Relaxed structures: Ag2SnSe2Te

In Ag2SnSe2Te, every Sn atom was replaced by Si, Ge or Pb. Each began in the structure of Ag2SnSe2Te, and the atoms and the lattice relaxed within its symmetry.

Ag2SnSe2Te (Cmc21), relaxed in r2SCAN (our DFT code):
{"group": "Cmc2_1", "cell": {"a": 12.89, "b": 7.613, "c": 7.279}, "sites": [["Ag", "8b", 0.173, 0.1552, 0.4987], ["Se", "8b", 0.1671, 0.1678, 0.1361], ["Sn", "4a", 0, 0.3163, 0.0435], ["Te", "4a", 0, 0.3283, 0.6525]]}

Ag2SnSe2Te (Cmc21), relaxed in LDA (CP2K):
{"group": "Cmc2_1", "cell": {"a": 12.614, "b": 7.446, "c": 7.147}, "sites": [["Ag", "8b", 0.1737, 0.1561, 0.4974], ["Se", "8b", 0.1703, 0.1636, 0.1377], ["Sn", "4a", 0, 0.314, 0.045], ["Te", "4a", 0, 0.3247, 0.6506]]}

Ag2SiSe2Te (Cmc21), relaxed in LDA (CP2K):
{"group": "Cmc2_1", "cell": {"a": 12.065, "b": 7.27, "c": 6.908}, "sites": [["Ag", "8b", 0.1656, 0.1515, 0.4952], ["Se", "8b", 0.1595, 0.1802, 0.126], ["Si", "4a", 0, 0.3225, 0.0495], ["Te", "4a", 0, 0.347, 0.6739]]}

Ag2GeSe2Te (Cmc21), relaxed in PBEsol (our DFT code):
{"group": "Cmc2_1", "cell": {"a": 12.374, "b": 7.377, "c": 7.018}, "sites": [["Ag", "8b", 0.1681, 0.157, 0.4981], ["Ge", "4a", 0, 0.3196, 0.0461], ["Se", "8b", 0.1624, 0.1729, 0.1297], ["Te", "4a", 0, 0.34, 0.6641]]}

Ag2GeSe2Te (Cmc21), relaxed in LDA (CP2K):
{"group": "Cmc2_1", "cell": {"a": 12.251, "b": 7.314, "c": 6.983}, "sites": [["Ag", "8b", 0.1693, 0.155, 0.4966], ["Ge", "4a", 0, 0.3197, 0.0472], ["Se", "8b", 0.1627, 0.1733, 0.1301], ["Te", "4a", 0, 0.3393, 0.6654]]}

Ag2PbSe2Te (Cmc21), relaxed in PBEsol (our DFT code):
{"group": "Cmc2_1", "cell": {"a": 12.995, "b": 7.564, "c": 7.234}, "sites": [["Ag", "8b", 0.1768, 0.1581, 0.5022], ["Pb", "4a", 0, 0.3106, 0.0416], ["Se", "8b", 0.1764, 0.1564, 0.1433], ["Te", "4a", 0, 0.3108, 0.6332]]}

Ag2PbSe2Te (Cmc21), relaxed in LDA (CP2K):
{"group": "Cmc2_1", "cell": {"a": 12.803, "b": 7.485, "c": 7.191}, "sites": [["Ag", "8b", 0.1768, 0.1571, 0.4996], ["Pb", "4a", 0, 0.3113, 0.0425], ["Se", "8b", 0.1753, 0.1574, 0.1426], ["Te", "4a", 0, 0.3141, 0.639]]}

Ag2PbSe2Te (Cmc21), held on the lattice of Ag2SnSe2Te, relaxed in r2SCAN (our DFT code):
{"group": "Cmc2_1", "cell": {"a": 12.891, "b": 7.613, "c": 7.279}, "sites": [["Ag", "8b", 0.1754, 0.1593, 0.4996], ["Pb", "4a", 0, 0.3099, 0.0433], ["Se", "8b", 0.1741, 0.1565, 0.1411], ["Te", "4a", 0, 0.3197, 0.6412]]}

Ag2PbSe2Te (Cmc21), held on the lattice of Ag2SnSe2Te, relaxed in PBEsol (our DFT code):
{"group": "Cmc2_1", "cell": {"a": 12.745, "b": 7.515, "c": 7.187}, "sites": [["Ag", "8b", 0.175, 0.1596, 0.4986], ["Pb", "4a", 0, 0.3071, 0.0453], ["Se", "8b", 0.1788, 0.152, 0.1429], ["Te", "4a", 0, 0.3154, 0.6374]]}

Ag2PbSe2Te (Cmc21), held on the lattice of Ag2SnSe2Te, relaxed in LDA (CP2K):
{"group": "Cmc2_1", "cell": {"a": 12.614, "b": 7.446, "c": 7.147}, "sites": [["Ag", "8b", 0.1755, 0.1573, 0.4973], ["Pb", "4a", 0, 0.31, 0.045], ["Se", "8b", 0.1767, 0.1554, 0.142], ["Te", "4a", 0, 0.3166, 0.6421]]}
